Relaxed structures: La3Sn

In La3Sn, every Sn atom was replaced by Al, Ge or Cd. Each began in the structure of La3Sn, and the atoms and the lattice relaxed within its symmetry.

La3Sn (Pm-3m), relaxed in AM05 (VASP):
{"group": "Pm-3m", "cell": {"a": 4.959}, "sites": [["La", "3c", 0, 0.5, 0.5], ["Sn", "1a", 0, 0, 0]]}

La3Al (Pm-3m), relaxed in AM05 (VASP):
{"group": "Pm-3m", "cell": {"a": 4.896}, "sites": [["Al", "1a", 0, 0, 0], ["La", "3c", 0, 0.5, 0.5]]}

La3Ge (Pm-3m), relaxed in LDA (GPAW):
{"group": "Pm-3m", "cell": {"a": 4.754}, "sites": [["Ge", "1a", 0, 0, 0], ["La", "3c", 0, 0.5, 0.5]]}

La3Ge (Pm-3m), relaxed in AM05 (VASP):
{"group": "Pm-3m", "cell": {"a": 4.806}, "sites": [["Ge", "1a", 0, 0, 0], ["La", "3c", 0, 0.5, 0.5]]}

La3Ge (Pm-3m), relaxed in r2SCAN (our DFT code):
{"group": "Pm-3m", "cell": {"a": 4.889}, "sites": [["Ge", "1a", 0, 0, 0], ["La", "3c", 0, 0.5, 0.5]]}

La3Cd (Pm-3m), relaxed in PBEsol (our DFT code):
{"group": "Pm-3m", "cell": {"a": 4.96}, "sites": [["Cd", "1a", 0, 0, 0], ["La", "3c", 0, 0.5, 0.5]]}

La3Cd (Pm-3m), relaxed in AM05 (VASP):
{"group": "Pm-3m", "cell": {"a": 4.978}, "sites": [["Cd", "1a", 0, 0, 0], ["La", "3c", 0, 0.5, 0.5]]}

La3Cd (Pm-3m), relaxed in r2SCAN (our DFT code):
{"group": "Pm-3m", "cell": {"a": 5.068}, "sites": [["Cd", "1a", 0, 0, 0], ["La", "3c", 0, 0.5, 0.5]]}

La3Cd (Pm-3m), relaxed in LDA (CP2K):
{"group": "Pm-3m", "cell": {"a": 4.96}, "sites": [["Cd", "1a", 0, 0, 0], ["La", "3c", 0, 0.5, 0.5]]}

La3Ge (Pm-3m), held on the lattice of La3Sn, relaxed in PBEsol (our DFT code):
{"group": "Pm-3m", "cell": {"a": 4.948}, "sites": [["Ge", "1a", 0, 0, 0], ["La", "3c", 0, 0.5, 0.5]]}

La3Ge (Pm-3m), held on the lattice of La3Sn, relaxed in AM05 (VASP):
{"group": "Pm-3m", "cell": {"a": 4.959}, "sites": [["Ge", "1a", 0, 0, 0], ["La", "3c", 0, 0.5, 0.5]]}

La3Ge (Pm-3m), held on the lattice of La3Sn, relaxed in r2SCAN (our DFT code):
{"group": "Pm-3m", "cell": {"a": 5.047}, "sites": [["Ge", "1a", 0, 0, 0], ["La", "3c", 0, 0.5, 0.5]]}

La3Ge (Pm-3m), held on the lattice of La3Sn, relaxed in LDA (CP2K):
{"group": "Pm-3m", "cell": {"a": 4.951}, "sites": [["Ge", "1a", 0, 0, 0], ["La", "3c", 0, 0.5, 0.5]]}
